Crystal record: Ba2Sr6Mg (Immm)

This crystal was built from Ba8Mg (I4/mmm) by replacing 75% of the Ba by Sr in an ordered pattern.

Method
The geometry is from r2SCAN (VASP, 520 eV cutoff) under symmetry constraints. Single-point runs followed with OFR2 (VASP). Values from PBEsol (GPAW) and the machine-learned potential PET-MAD-S 1.6 follow a separate relaxation.

Computing times, on virtual CPUs of a shared Intel Xeon server
Method | k-points | One run
r2SCAN (VASP) | 7×7×7 | not given
PBEsol (GPAW) | 7×7×7 | 6 min on 8 CPUs
OFR2 (VASP) | 7×7×7 | not given
PET-MAD-S 1.6 | n/a | under 1 s on 1 CPU
One run is the wall time to compute the 9-atom cell from scratch, at fixed geometry with those k-points, plus any analysis of its bands, orbitals and charges, which differs between methods.

OFR2 is an orbital-free form of r2SCAN, made for metals, which takes the density's Laplacian in place of the kinetic energy density. The density of states is a broadened average over interpolated bands, and can be 20% or more from the value at the Fermi level itself.

Structure
The crystal is orthorhombic (Immm). Its primitive cell in fractional coordinates:
a, b, c = 5.003, 10.068, 10.068 Å; α, β, γ = 92.73°, 104.39°, 75.61°
Mg 0 0 0
Sr 0.6511 0.0058 0.308
Sr 0.3489 0.9942 0.692
Sr 0.3489 0.308 0.0058
Sr 0.6511 0.692 0.9942
Sr 0 0.6659 0.6659
Sr 0 0.3341 0.3341
Ba 0.674 0.326 0.674
Ba 0.326 0.674 0.326

Properties
Property | r2SCAN | PBEsol | PET-MAD-S 1.6 | OFR2
Formation energy (eV/atom) | 0.032 | 0.022 | 0.034 | n/a
Volume per atom (Å³) | 52.87 | 49.01 | 52.86 | n/a
Bulk modulus (GPa) | n/a | n/a | 14 | n/a
Density of states within 0.4 eV of E_F (states/eV per atom) | 1.19 | 1.23 | n/a | 1.29

It has no band gap in r2SCAN.

Stability
At 0 K, PET-MAD-S 1.6 finds no imaginary vibration in a supercell of 18 atoms. In r2SCAN it is unstable against its elements.